Relaxed structures: Bi4Se3Te3

A uniaxial stress strained Bi4Se3Te3 along [11-20]. Positive strain is tensile. The atoms and the rest of the lattice relaxed, so that the only stress is the imposed one.

Bi4Se3Te3 (R3m), relaxed in HSE06+D3 (VASP):
{"group": "R3m", "cell": {"a": 4.246, "c": 60.71}, "sites": [["Bi", "3a", 0, 0, 0.394], ["Bi", "3a", 0, 0, 0.5024], ["Bi", "3a", 0, 0, 0.8973], ["Bi", "3a", 0, 0, 0.9993], ["Se", "3a", 0, 0, 0.2], ["Se", "3a", 0, 0, 0.5884], ["Se", "3a", 0, 0, 0.697], ["Te", "3a", 0, 0, 0.0898], ["Te", "3a", 0, 0, 0.3038], ["Te", "3a", 0, 0, 0.8067]]}

Bi4Se3Te3 (R3m), relaxed in rev-vdW-DF2 (VASP):
{"group": "R3m", "cell": {"a": 4.292, "c": 59.723}, "sites": [["Bi", "3a", 0, 0, 0.3942], ["Bi", "3a", 0, 0, 0.5023], ["Bi", "3a", 0, 0, 0.8983], ["Bi", "3a", 0, 0, 0.9982], ["Se", "3a", 0, 0, 0.2005], ["Se", "3a", 0, 0, 0.5905], ["Se", "3a", 0, 0, 0.6965], ["Te", "3a", 0, 0, 0.091], ["Te", "3a", 0, 0, 0.3016], ["Te", "3a", 0, 0, 0.8055]]}

Bi4Se3Te3 (R3m), relaxed in BEEF-vdW (VASP):
{"group": "R3m", "cell": {"a": 4.347, "c": 63.014}, "sites": [["Bi", "3a", 0, 0, 0.0002], ["Bi", "3a", 0, 0, 0.1032], ["Bi", "3a", 0, 0, 0.4972], ["Bi", "3a", 0, 0, 0.6064], ["Se", "3a", 0, 0, 0.303], ["Se", "3a", 0, 0, 0.4125], ["Se", "3a", 0, 0, 0.8001], ["Te", "3a", 0, 0, 0.1924], ["Te", "3a", 0, 0, 0.6952], ["Te", "3a", 0, 0, 0.9112]]}

Bi4Se3Te3 (R3m), +0.8% uniaxial strain along [11-20], relaxed in HSE06+D3 (VASP):
{"group": "Cm", "cell": {"a": 7.343, "b": 4.28, "c": 20.326, "beta": 97.18}, "sites": [["Bi", "2a", 0.0023, 0.5, 0.5071], ["Bi", "2a", 0.394, 0, 0.1821], ["Bi", "2a", 0.3971, 0.5, 0.6919], ["Bi", "2a", 0.4993, 0.5, 0.998], ["Se", "2a", 0.0885, 0.5, 0.7651], ["Se", "2a", 0.197, 0.5, 0.0909], ["Se", "2a", 0.2001, 0, 0.5999], ["Te", "2a", 0.0898, 0, 0.2693], ["Te", "2a", 0.3038, 0, 0.9114], ["Te", "2a", 0.3066, 0.5, 0.42]]}

Bi4Se3Te3 (R3m), +0.8% uniaxial strain along [11-20], relaxed in rev-vdW-DF2 (VASP):
{"group": "Cm", "cell": {"a": 7.42, "b": 4.326, "c": 20.002, "beta": 97.39}, "sites": [["Bi", "2a", 0.0021, 0, 0.0054], ["Bi", "2a", 0.1016, 0, 0.305], ["Bi", "2a", 0.1057, 0.5, 0.8174], ["Bi", "2a", 0.4979, 0, 0.4932], ["Se", "2a", 0.2994, 0.5, 0.3985], ["Se", "2a", 0.3034, 0, 0.9104], ["Se", "2a", 0.4093, 0, 0.2286], ["Te", "2a", 0.1946, 0, 0.5835], ["Te", "2a", 0.1986, 0.5, 0.0952], ["Te", "2a", 0.4088, 0.5, 0.7269]]}

Bi4Se3Te3 (R3m), +0.8% uniaxial strain along [11-20], relaxed in r2SCAN+D3(BJ) (VASP):
{"group": "Cm", "cell": {"a": 7.372, "b": 4.298, "c": 20.339, "beta": 97.23}, "sites": [["Bi", "2a", 0.0012, 0, 0.0035], ["Bi", "2a", 0.1024, 0, 0.3068], ["Bi", "2a", 0.1061, 0.5, 0.819], ["Bi", "2a", 0.4976, 0, 0.4917], ["Se", "2a", 0.2995, 0.5, 0.3987], ["Se", "2a", 0.3033, 0, 0.9103], ["Se", "2a", 0.4108, 0, 0.2331], ["Te", "2a", 0.1934, 0, 0.5793], ["Te", "2a", 0.197, 0.5, 0.0907], ["Te", "2a", 0.4101, 0.5, 0.7312]]}

Bi4Se3Te3 (R3m), +0.8% uniaxial strain along [11-20], relaxed in BEEF-vdW (VASP):
{"group": "Cm", "cell": {"a": 7.516, "b": 4.382, "c": 21.046, "beta": 97.15}, "sites": [["Bi", "2a", 0.0019, 0.5, 0.5081], ["Bi", "2a", 0.3945, 0, 0.1811], ["Bi", "2a", 0.3964, 0.5, 0.6909], ["Bi", "2a", 0.4997, 0.5, 0.999], ["Se", "2a", 0.0879, 0.5, 0.7629], ["Se", "2a", 0.1973, 0.5, 0.0909], ["Se", "2a", 0.1999, 0, 0.5998], ["Te", "2a", 0.0898, 0, 0.2669], ["Te", "2a", 0.3045, 0, 0.9138], ["Te", "2a", 0.3068, 0.5, 0.4225]]}

Bi4Se3Te3 (R3m), +1.6% uniaxial strain along [11-20], relaxed in HSE06+D3 (VASP):
{"group": "Cm", "cell": {"a": 7.327, "b": 4.314, "c": 20.274, "beta": 97.48}, "sites": [["Bi", "2a", 0.0019, 0.5, 0.5071], ["Bi", "2a", 0.3944, 0, 0.1821], ["Bi", "2a", 0.3969, 0.5, 0.6919], ["Bi", "2a", 0.4992, 0.5, 0.9979], ["Se", "2a", 0.0886, 0.5, 0.7651], ["Se", "2a", 0.1971, 0.5, 0.091], ["Se", "2a", 0.2002, 0, 0.5999], ["Te", "2a", 0.0902, 0, 0.2694], ["Te", "2a", 0.3037, 0, 0.9114], ["Te", "2a", 0.3064, 0.5, 0.4199]]}

Bi4Se3Te3 (R3m), +1.6% uniaxial strain along [11-20], relaxed in rev-vdW-DF2 (VASP):
{"group": "Cm", "cell": {"a": 7.405, "b": 4.36, "c": 19.946, "beta": 97.7}, "sites": [["Bi", "2a", 0.0022, 0, 0.0055], ["Bi", "2a", 0.1016, 0, 0.3049], ["Bi", "2a", 0.1053, 0.5, 0.8174], ["Bi", "2a", 0.4982, 0, 0.4932], ["Se", "2a", 0.2994, 0.5, 0.3985], ["Se", "2a", 0.3033, 0, 0.9104], ["Se", "2a", 0.4091, 0, 0.2285], ["Te", "2a", 0.195, 0, 0.5835], ["Te", "2a", 0.1988, 0.5, 0.0953], ["Te", "2a", 0.4084, 0.5, 0.7269]]}

Bi4Se3Te3 (R3m), +1.6% uniaxial strain along [11-20], relaxed in r2SCAN+D3(BJ) (VASP):
{"group": "Cm", "cell": {"a": 7.355, "b": 4.332, "c": 20.288, "beta": 97.54}, "sites": [["Bi", "2a", 0.0013, 0, 0.0035], ["Bi", "2a", 0.1026, 0, 0.3067], ["Bi", "2a", 0.1057, 0.5, 0.819], ["Bi", "2a", 0.498, 0, 0.4917], ["Se", "2a", 0.2995, 0.5, 0.3987], ["Se", "2a", 0.3032, 0, 0.9103], ["Se", "2a", 0.4107, 0, 0.2331], ["Te", "2a", 0.1938, 0, 0.5793], ["Te", "2a", 0.1971, 0.5, 0.0907], ["Te", "2a", 0.4097, 0.5, 0.7312]]}

Bi4Se3Te3 (R3m), +1.6% uniaxial strain along [11-20], relaxed in BEEF-vdW (VASP):
{"group": "Cm", "cell": {"a": 7.502, "b": 4.417, "c": 20.981, "beta": 97.43}, "sites": [["Bi", "2a", 0.0015, 0.5, 0.5081], ["Bi", "2a", 0.3948, 0, 0.1812], ["Bi", "2a", 0.3962, 0.5, 0.691], ["Bi", "2a", 0.4996, 0.5, 0.9988], ["Se", "2a", 0.0881, 0.5, 0.763], ["Se", "2a", 0.1974, 0.5, 0.0909], ["Se", "2a", 0.2, 0, 0.5999], ["Te", "2a", 0.0901, 0, 0.267], ["Te", "2a", 0.3044, 0, 0.9136], ["Te", "2a", 0.3066, 0.5, 0.4224]]}

Bi4Se3Te3 (R3m), +2.4% uniaxial strain along [11-20], relaxed in HSE06+D3 (VASP):
{"group": "Cm", "cell": {"a": 7.313, "b": 4.348, "c": 20.218, "beta": 97.77}, "sites": [["Bi", "2a", 0.0015, 0.5, 0.507], ["Bi", "2a", 0.3947, 0, 0.1822], ["Bi", "2a", 0.3967, 0.5, 0.692], ["Bi", "2a", 0.4991, 0.5, 0.9979], ["Se", "2a", 0.0888, 0.5, 0.7651], ["Se", "2a", 0.1973, 0.5, 0.091], ["Se", "2a", 0.2003, 0, 0.5999], ["Te", "2a", 0.0905, 0, 0.2695], ["Te", "2a", 0.3036, 0, 0.9113], ["Te", "2a", 0.3061, 0.5, 0.4199]]}

Bi4Se3Te3 (R3m), +2.4% uniaxial strain along [11-20], relaxed in rev-vdW-DF2 (VASP):
{"group": "Cm", "cell": {"a": 7.39, "b": 4.395, "c": 19.888, "beta": 98.01}, "sites": [["Bi", "2a", 0.0013, 0.5, 0.5067], ["Bi", "2a", 0.3951, 0, 0.1826], ["Bi", "2a", 0.3983, 0.5, 0.6952], ["Bi", "2a", 0.4977, 0.5, 0.9944], ["Se", "2a", 0.091, 0.5, 0.7715], ["Se", "2a", 0.1968, 0.5, 0.0896], ["Se", "2a", 0.2006, 0, 0.6016], ["Te", "2a", 0.092, 0, 0.2732], ["Te", "2a", 0.3011, 0, 0.9046], ["Te", "2a", 0.3047, 0.5, 0.4165]]}

Bi4Se3Te3 (R3m), +2.4% uniaxial strain along [11-20], relaxed in r2SCAN+D3(BJ) (VASP):
{"group": "Cm", "cell": {"a": 7.341, "b": 4.366, "c": 20.231, "beta": 97.85}, "sites": [["Bi", "2a", 0.0016, 0.5, 0.5083], ["Bi", "2a", 0.3947, 0, 0.1811], ["Bi", "2a", 0.3974, 0.5, 0.6934], ["Bi", "2a", 0.4985, 0.5, 0.9964], ["Se", "2a", 0.0896, 0.5, 0.7669], ["Se", "2a", 0.1969, 0.5, 0.0897], ["Se", "2a", 0.2006, 0, 0.6013], ["Te", "2a", 0.0907, 0, 0.2689], ["Te", "2a", 0.3027, 0, 0.9092], ["Te", "2a", 0.3059, 0.5, 0.4206]]}

Bi4Se3Te3 (R3m), +2.4% uniaxial strain along [11-20], relaxed in BEEF-vdW (VASP):
{"group": "Cm", "cell": {"a": 7.488, "b": 4.451, "c": 20.944, "beta": 97.73}, "sites": [["Bi", "2a", 0.0007, 0, 0.0013], ["Bi", "2a", 0.1038, 0, 0.3088], ["Bi", "2a", 0.1047, 0.5, 0.819], ["Bi", "2a", 0.499, 0, 0.4917], ["Se", "2a", 0.2999, 0.5, 0.4], ["Se", "2a", 0.3024, 0, 0.9093], ["Se", "2a", 0.4116, 0, 0.237], ["Te", "2a", 0.1939, 0, 0.5773], ["Te", "2a", 0.196, 0.5, 0.0864], ["Te", "2a", 0.4093, 0.5, 0.7333]]}

Bi4Se3Te3 (R3m), +2.4% uniaxial strain along [11-20], other dimensions held, relaxed in HSE06+D3 (VASP):
{"group": "Cm", "cell": {"a": 7.355, "b": 4.348, "c": 20.391, "beta": 96.91}, "sites": [["Bi", "2a", 0.1051, 0, 0.3086], ["Bi", "2a", 0.1088, 0.5, 0.8189], ["Bi", "2a", 0.495, 0, 0.4919], ["Bi", "2a", 0.4989, 0.5, 0.0015], ["Se", "2a", 0.2992, 0.5, 0.3999], ["Se", "2a", 0.3035, 0, 0.9093], ["Se", "2a", 0.4157, 0, 0.2365], ["Te", "2a", 0.1876, 0, 0.578], ["Te", "2a", 0.1916, 0.5, 0.087], ["Te", "2a", 0.4159, 0.5, 0.7327]]}

Bi4Se3Te3 (R3m), +2.4% uniaxial strain along [11-20], other dimensions held, relaxed in rev-vdW-DF2 (VASP):
{"group": "Cm", "cell": {"a": 7.434, "b": 4.395, "c": 20.061, "beta": 97.1}, "sites": [["Bi", "2a", 0.1041, 0, 0.3056], ["Bi", "2a", 0.1073, 0.5, 0.818], ["Bi", "2a", 0.4963, 0, 0.4926], ["Bi", "2a", 0.4998, 0.5, 0.0047], ["Se", "2a", 0.2996, 0.5, 0.3986], ["Se", "2a", 0.3034, 0, 0.9104], ["Se", "2a", 0.4137, 0, 0.2302], ["Te", "2a", 0.1902, 0, 0.5819], ["Te", "2a", 0.1938, 0.5, 0.0935], ["Te", "2a", 0.4133, 0.5, 0.7285]]}

Bi4Se3Te3 (R3m), +2.4% uniaxial strain along [11-20], other dimensions held, relaxed in r2SCAN+D3(BJ) (VASP):
{"group": "Cm", "cell": {"a": 7.385, "b": 4.366, "c": 20.397, "beta": 96.93}, "sites": [["Bi", "2a", 0.1042, 0, 0.3073], ["Bi", "2a", 0.109, 0.5, 0.8197], ["Bi", "2a", 0.4947, 0, 0.491], ["Bi", "2a", 0.4997, 0.5, 0.0028], ["Se", "2a", 0.2988, 0.5, 0.3987], ["Se", "2a", 0.304, 0, 0.9104], ["Se", "2a", 0.4148, 0, 0.2347], ["Te", "2a", 0.1876, 0, 0.5776], ["Te", "2a", 0.1927, 0.5, 0.089], ["Te", "2a", 0.4158, 0.5, 0.7329]]}

Bi4Se3Te3 (R3m), +2.4% uniaxial strain along [11-20], other dimensions held, relaxed in BEEF-vdW (VASP):
{"group": "Cm", "cell": {"a": 7.529, "b": 4.451, "c": 21.153, "beta": 96.81}, "sites": [["Bi", "2a", 0.1073, 0, 0.3109], ["Bi", "2a", 0.1081, 0.5, 0.8191], ["Bi", "2a", 0.4959, 0, 0.4916], ["Bi", "2a", 0.4968, 0.5, 0.9991], ["Se", "2a", 0.3005, 0.5, 0.4011], ["Se", "2a", 0.3023, 0, 0.9084], ["Se", "2a", 0.418, 0, 0.2402], ["Te", "2a", 0.1878, 0, 0.576], ["Te", "2a", 0.1891, 0.5, 0.0831], ["Te", "2a", 0.4158, 0.5, 0.7346]]}
